Tetragonal MgHf3N4 from first principles

MgHf3N4 was derived from MgZr3N4 (I4/mmm) by replacing Zr by Hf.

How was it computed?
VASP relaxed the cell in r2SCAN, with PBE PAW potentials (N, Mg, Hf_pv), a 520 eV cutoff, Gaussian smearing of 0.1 eV. That geometry also served for RPA@r2SCAN (VASP). A copy was also relaxed with the machine-learned potential MACE-MPA-0 and N12 (VASP).

Computing times, on virtual CPUs of a shared Intel Xeon server
Method | k-points | One run
r2SCAN (VASP) | 11×11×11 | not given
r2SCAN (GPAW) | 11×11×11 | 8.7 min on 8 CPUs
N12 (VASP) | 11×11×11 | not given
LAK (VASP) | 11×11×11 | not given
RPA@r2SCAN (VASP) | n/a | not given
MACE-MPA-0 | n/a | under 1 s on 1 CPU
One run is the wall time to compute the 8-atom cell from scratch, at fixed geometry with those k-points, plus any analysis of its bands, orbitals and charges, which differs between methods. The RPA's time for a cell covers about twenty starts of its program, on the primitive cell and several k-meshes, which count as one run.

The RPA's numerical error is about 5 meV per atom in a crystal with a clear gap and 15 in one without, or at times three times that, so it doesn't resolve smaller differences. N12 is a nonseparable gradient functional of the Minnesota family, fitted to molecules and solids. The density of states is a broadened average over interpolated bands, and can be 20% or more from the value at the Fermi level itself.

Where are the atoms?
data_MgHf3N4
_symmetry_space_group_name_H-M 'I4/mmm'
_symmetry_Int_Tables_number 139
_cell_length_a 4.464
_cell_length_b 4.464
_cell_length_c 8.975
_cell_angle_alpha 90
_cell_angle_beta 90
_cell_angle_gamma 90
loop_
_atom_site_label
_atom_site_fract_x
_atom_site_fract_y
_atom_site_fract_z
N1 0 0.5 0
N2 0 0 0.2471
Mg1 0 0 0
Hf1 0 0 0.5
Hf2 0 0.5 0.25

What is known of its stability?
At 0 K, MACE-MPA-0 finds no imaginary vibration in a supercell of 64 atoms.

What does the calculation predict?
Property | Method and value
Formation energy (eV/atom) | r2SCAN gives −1.910, RPA@r2SCAN gives −1.705, MACE-MPA-0 gives −1.688
Volume per atom (Å³) | r2SCAN gives 11.18, MACE-MPA-0 gives 11.28, N12 gives 10.86
Bulk modulus (GPa) | MACE-MPA-0 gives 235
Density of states at E_F (states/eV per atom) | r2SCAN gives 0.19, N12 gives 0.20

It has no band gap in r2SCAN, and the states at the Fermi level are mainly Hf d.